Relaxed structures: Nb3Co3SnGeSi2

In Nb3Co3SnGeSi2, every Co atom was replaced by Ni, Ru, Ir or Pt. Each began in the structure of Nb3Co3SnGeSi2, and the atoms and the lattice relaxed within its symmetry.

Nb3Co3SnGeSi2 (Pm), relaxed in rev-vdW-DF2 (VASP):
{"group": "Pm", "cell": {"a": 6.193, "b": 3.576, "c": 7.032, "beta": 91.24}, "sites": [["Co", "1a", 0.448, 0, 0.9989], ["Co", "1a", 0.7316, 0, 0.7283], ["Co", "1b", 0.5674, 0.5, 0.4982], ["Ge", "1b", 0.9333, 0.5, 0.5253], ["Nb", "1a", 0.276, 0, 0.6079], ["Nb", "1b", 0.2216, 0.5, 0.248], ["Nb", "1b", 0.747, 0.5, 0.1355], ["Si", "1a", 0.5287, 0, 0.3165], ["Si", "1b", 0.5019, 0.5, 0.8143], ["Sn", "1a", 0.0444, 0, 0.9605]]}

Nb3Ni3SnGeSi2 (Pm), relaxed in PBEsol (our DFT code):
{"group": "Pm", "cell": {"a": 6.188, "b": 3.587, "c": 6.921, "beta": 90.89}, "sites": [["Ge", "1b", 0.9366, 0.5, 0.5134], ["Nb", "1a", 0.2667, 0, 0.6014], ["Nb", "1b", 0.2358, 0.5, 0.2508], ["Nb", "1b", 0.7491, 0.5, 0.1331], ["Ni", "1a", 0.4426, 0, 0.9981], ["Ni", "1a", 0.73, 0, 0.7298], ["Ni", "1b", 0.57, 0.5, 0.5058], ["Si", "1a", 0.5446, 0, 0.3185], ["Si", "1b", 0.4826, 0.5, 0.8178], ["Sn", "1a", 0.0421, 0, 0.9646]]}

Nb3Ni3SnGeSi2 (Pm), relaxed in rev-vdW-DF2 (VASP):
{"group": "Pm", "cell": {"a": 6.264, "b": 3.602, "c": 6.98, "beta": 90.95}, "sites": [["Ge", "1b", 0.9365, 0.5, 0.5143], ["Nb", "1a", 0.2674, 0, 0.6003], ["Nb", "1b", 0.2342, 0.5, 0.2528], ["Nb", "1b", 0.7497, 0.5, 0.1327], ["Ni", "1a", 0.4406, 0, 0.9974], ["Ni", "1a", 0.7305, 0, 0.732], ["Ni", "1b", 0.5708, 0.5, 0.5055], ["Si", "1a", 0.544, 0, 0.3166], ["Si", "1b", 0.4839, 0.5, 0.8171], ["Sn", "1a", 0.0425, 0, 0.9646]]}

Nb3Ru3SnGeSi2 (Pm), unstable to distortion according to a learned potential, relaxed in PBEsol (our DFT code):
{"group": "Pm", "cell": {"a": 6.042, "b": 3.739, "c": 7.453, "beta": 93.21}, "sites": [["Ge", "1b", 0.9856, 0.5, 0.4129], ["Nb", "1a", 0.2973, 0, 0.3792], ["Nb", "1b", 0.1776, 0.5, 0.7419], ["Nb", "1b", 0.6996, 0.5, 0.882], ["Ru", "1a", 0.4517, 0, 0.004], ["Ru", "1a", 0.7599, 0, 0.2836], ["Ru", "1b", 0.6219, 0.5, 0.5447], ["Si", "1a", 0.4751, 0, 0.6919], ["Si", "1b", 0.5004, 0.5, 0.2092], ["Sn", "1a", 0.031, 0, 0.0172]]}

Nb3Ru3SnGeSi2 (Pm), unstable to distortion according to a learned potential, relaxed in rev-vdW-DF2 (VASP):
{"group": "Pm", "cell": {"a": 6.105, "b": 3.753, "c": 7.519, "beta": 93.15}, "sites": [["Ge", "1b", 0.9855, 0.5, 0.4147], ["Nb", "1a", 0.2983, 0, 0.3791], ["Nb", "1b", 0.1772, 0.5, 0.7425], ["Nb", "1b", 0.7012, 0.5, 0.8818], ["Ru", "1a", 0.4503, 0, 0.0037], ["Ru", "1a", 0.7593, 0, 0.2816], ["Ru", "1b", 0.6221, 0.5, 0.5446], ["Si", "1a", 0.4741, 0, 0.692], ["Si", "1b", 0.5001, 0.5, 0.2087], ["Sn", "1a", 0.0318, 0, 0.0181]]}

Nb3Ir3SnGeSi2 (Pm), relaxed in PBEsol (our DFT code):
{"group": "Pm", "cell": {"a": 6.096, "b": 3.779, "c": 7.402, "beta": 90.17}, "sites": [["Ge", "1b", 0.9608, 0.5, 0.5249], ["Ir", "1a", 0.4644, 0, 0.9969], ["Ir", "1a", 0.762, 0, 0.7083], ["Ir", "1b", 0.5664, 0.5, 0.4873], ["Nb", "1a", 0.2717, 0, 0.6215], ["Nb", "1b", 0.2064, 0.5, 0.2351], ["Nb", "1b", 0.7397, 0.5, 0.1566], ["Si", "1a", 0.4898, 0, 0.3138], ["Si", "1b", 0.5068, 0.5, 0.8096], ["Sn", "1a", 0.032, 0, 0.9794]]}

Nb3Ir3SnGeSi2 (Pm), relaxed in rev-vdW-DF2 (VASP):
{"group": "Pm", "cell": {"a": 6.172, "b": 3.79, "c": 7.464, "beta": 90.26}, "sites": [["Ge", "1b", 0.9606, 0.5, 0.5252], ["Ir", "1a", 0.4627, 0, 0.9968], ["Ir", "1a", 0.7617, 0, 0.7113], ["Ir", "1b", 0.5672, 0.5, 0.4865], ["Nb", "1a", 0.2719, 0, 0.6212], ["Nb", "1b", 0.2052, 0.5, 0.2366], ["Nb", "1b", 0.7417, 0.5, 0.1553], ["Si", "1a", 0.4903, 0, 0.313], ["Si", "1b", 0.5056, 0.5, 0.8085], ["Sn", "1a", 0.0333, 0, 0.9791]]}

Nb3Pt3SnGeSi2 (Pm), relaxed in PBEsol (our DFT code):
{"group": "Pm", "cell": {"a": 6.505, "b": 4.01, "c": 6.524, "beta": 95.21}, "sites": [["Ge", "1b", 0.4511, 0.5, 0.9714], ["Nb", "1a", 0.4169, 0, 0.2415], ["Nb", "1b", 0.7563, 0.5, 0.2793], ["Nb", "1b", 0.9627, 0.5, 0.7166], ["Pt", "1a", 0.0417, 0, 0.4396], ["Pt", "1a", 0.2598, 0, 0.8197], ["Pt", "1b", 0.4884, 0.5, 0.5989], ["Si", "1a", 0.6963, 0, 0.5702], ["Si", "1b", 0.1912, 0.5, 0.3455], ["Sn", "1a", 0.9023, 0, 0.0173]]}

Nb3Pt3SnGeSi2 (Pm), relaxed in rev-vdW-DF2 (VASP):
{"group": "Pm", "cell": {"a": 6.603, "b": 4.01, "c": 6.623, "beta": 95.43}, "sites": [["Ge", "1b", 0.9689, 0.5, 0.456], ["Nb", "1a", 0.2409, 0, 0.4152], ["Nb", "1b", 0.2779, 0.5, 0.7542], ["Nb", "1b", 0.7161, 0.5, 0.9573], ["Pt", "1a", 0.4389, 0, 0.0405], ["Pt", "1a", 0.8198, 0, 0.2558], ["Pt", "1b", 0.5992, 0.5, 0.4906], ["Si", "1a", 0.5662, 0, 0.6963], ["Si", "1b", 0.3528, 0.5, 0.1935], ["Sn", "1a", 0.0194, 0, 0.9073]]}

Nb3Pt3SnGeSi2 (Pm), held on the lattice of Nb3Co3SnGeSi2, relaxed in r2SCAN (our DFT code):
{"group": "Pm", "cell": {"a": 6.152, "b": 3.596, "c": 6.994, "beta": 91.16}, "sites": [["Ge", "1b", 0.9484, 0.5, 0.5121], ["Nb", "1a", 0.2402, 0, 0.596], ["Nb", "1b", 0.2248, 0.5, 0.2565], ["Nb", "1b", 0.7615, 0.5, 0.1364], ["Pt", "1a", 0.4495, 0, 0.99], ["Pt", "1a", 0.7811, 0, 0.7283], ["Pt", "1b", 0.5672, 0.5, 0.5042], ["Si", "1a", 0.5429, 0, 0.3088], ["Si", "1b", 0.4408, 0.5, 0.8041], ["Sn", "1a", 0.0435, 0, 0.9968]]}

Nb3Pt3SnGeSi2 (Pm), held on the lattice of Nb3Co3SnGeSi2, relaxed in PBEsol (our DFT code):
{"group": "Pm", "cell": {"a": 6.107, "b": 3.566, "c": 6.985, "beta": 91.22}, "sites": [["Ge", "1b", 0.9474, 0.5, 0.5055], ["Nb", "1a", 0.2373, 0, 0.5962], ["Nb", "1b", 0.2298, 0.5, 0.2542], ["Nb", "1b", 0.7651, 0.5, 0.1362], ["Pt", "1a", 0.4578, 0, 0.9922], ["Pt", "1a", 0.7812, 0, 0.7272], ["Pt", "1b", 0.5641, 0.5, 0.5098], ["Si", "1a", 0.5494, 0, 0.3121], ["Si", "1b", 0.4202, 0.5, 0.8058], ["Sn", "1a", 0.0476, 0, 0.9941]]}

Nb3Pt3SnGeSi2 (Pm), held on the lattice of Nb3Co3SnGeSi2, relaxed in rev-vdW-DF2 (VASP):
{"group": "Pm", "cell": {"a": 6.192, "b": 3.577, "c": 7.033, "beta": 91.25}, "sites": [["Ge", "1b", 0.9459, 0.5, 0.5065], ["Nb", "1a", 0.2369, 0, 0.5944], ["Nb", "1b", 0.2282, 0.5, 0.2564], ["Nb", "1b", 0.7663, 0.5, 0.1349], ["Pt", "1a", 0.4558, 0, 0.9918], ["Pt", "1a", 0.7813, 0, 0.7308], ["Pt", "1b", 0.5648, 0.5, 0.5095], ["Si", "1a", 0.5504, 0, 0.3104], ["Si", "1b", 0.4214, 0.5, 0.8044], ["Sn", "1a", 0.0489, 0, 0.9941]]}
